Ga2B3N5 (Cm)

The starting structure is that of BN (F-43m), with 2/5 of the B replaced by Ga in one ordered arrangement.

HSE06: hybrid DFT (VASP), gave the structure
r2SCAN: meta-GGA DFT (VASP), relaxed for itself
PET-MAD-S 1.6: machine-learned potential, relaxed for itself

Computing times, on virtual CPUs of a shared AMD EPYC server
Method | k-points | One run
HSE06 (VASP) | 4×4×4 | not given
r2SCAN (VASP) | 9×9×9 | not given
rMS-RPBEl (VASP) | 9×9×9 | not given
GLLB-SC (GPAW) | 9×9×9 | 12 min on 4 CPUs
G0W0@r2SCAN (VASP) | 4×4×4 | not given
evGW0@PBEsol (VASP) | 4×4×4 | not given
PET-MAD-S 1.6 | n/a | under 1 s on 1 CPU
One run is the wall time to compute the 10-atom cell from scratch, at fixed geometry with those k-points, plus any analysis of its bands, orbitals and charges, which differs between methods. Semilocal runs correct the energies, forces and stresses of HSE06 (VASP) for a coarse k-mesh, and a single run's time leaves them out.

The HSE06 k-mesh is coarse, which can put its gap about 0.1 eV off.

The crystal is monoclinic (Cm). Its primitive cell in POSCAR format:
Ga2B3N5
1.0
0 0 -2.767
-3.1828 -3.2936 1.3835
-5.3444 3.2895 -1.3835
B N Ga
3 5 2
Direct
0.9859 0.0017 0.0299
0.2099 0.7982 0.3783
0.5917 0.387 0.2035
0.5411 0.9787 0.8965
0.9934 0.5951 0.6082
0.3602 0.128 0.4076
0.7446 0.7346 0.2454
0.1238 0.3268 0.0792
0.3993 0.6076 0.809
0.8 0.1924 0.5925

Ga has 4 N at 1.87 to 1.95 Å; B has 4 N at 1.54 to 1.67 Å.

At 0 K, PET-MAD-S 1.6 finds no imaginary vibration in a supercell of 40 atoms.

Band gap (eV): HSE06 gives 4.24, r2SCAN gives 3.45
Formation energy (eV/atom): HSE06 gives −0.744, r2SCAN gives −0.797, PET-MAD-S 1.6 gives −0.811
Volume per atom (Å³): HSE06 gives 7.77, r2SCAN gives 7.86, PET-MAD-S 1.6 gives 7.81
Bulk modulus (GPa): PET-MAD-S 1.6 gives 289
Harmonic-mean electron mass (m_e): r2SCAN gives 0.437

In HSE06 the gap is indirect; the valence edge is mainly N p. The self-consistent evGW0@PBEsol in the program VASP gives a band gap of 4.18 eV.